Computed properties of SrAg2PtGe (I4mm)

This crystal was built from SrMg2PtGe (I4mm) by replacing Mg by Ag.

Structure relaxed by r2SCAN in our DFT code. Relaxed separately: the hybrid HSE06 (our DFT code).

Computing times, on virtual CPUs of a shared AMD EPYC server
Method | k-points | One run
r2SCAN (our DFT code) | 9×9×9 | 91 s on 1 CPU
r2SCAN+SOC (our DFT code) | 9×9×9 | 1.9 min on 2 CPUs
HSE06 (our DFT code) | 7×7×7 | 1.8 min on 4 CPUs
One run is the wall time to compute the 5-atom cell from scratch, at fixed geometry with those k-points, plus any analysis of its bands, orbitals and charges, which differs between methods.

The plasma energy is the unscreened one, from the bands' slopes on the Fermi surface, which was sampled on a fine grid of its own, and not on the k-mesh. It is not the plasmon's energy, which is shifted by transitions between bands. Among metals that have been measured, Drude fits to optical data mostly come within 10% of such values for simple and noble metals. They are up to about 40% lower for transition metals and their compounds, and lower still for strongly correlated ones. The mean over directions is a root mean square. Spin-orbit coupling can matter with Pt: in tests on metals with 5d elements, it lowered the plasma energy by 5% typically and 17% at most. The resistivity is only the part that phonons cause in a perfect, ordered crystal, by the Boltzmann equation with harmonic phonons and no thermal expansion. In tests, half of 74 compounds measured 1.1 to 2 times r2SCAN's value, or 1.2 to 2.1 times PBEsol's, in part from their defects. A quarter measured more, carbides often several times as much, and a few about a third less than was computed. Spin-orbit coupling is left out, and can matter with Pt: in tests with Ta, W, Re, Ir and Pt, leaving it out put the resistivity 4 to 36% low. The mean over directions is the inverse of the mean conductivity, and is near a polycrystal's value. HSE06 tends to make a metal's bands too wide and its moments too large, so a GGA is often nearer to measurement.

Tetragonal, I4mm (No. 107), with a = 4.308 Å, c = 11.461 Å
Ag 4b (0, 1/2, 0.2561)
Ge 2a (0, 0, 0.3882)
Sr 2a (0, 0, 0.0130)
Pt 2a (0, 0, 0.5960)

At 0 K, r2SCAN finds no imaginary vibration in a supercell of 135 atoms.

Method | Formation energy (eV/atom) | Volume per atom (Å³) | Resistivity from phonons at 300 K (mean over directions), in μΩ cm | Drude plasma energy (mean over directions), in eV
r2SCAN | −0.410 | 21.27 | 24.1 | 4.96
HSE06 | −0.388 | 21.53 | n/a | n/a

It has no band gap in r2SCAN. It has none in HSE06 either. Local-orbital PBEsol in the program CP2K has no result, as it failed a test of convergence.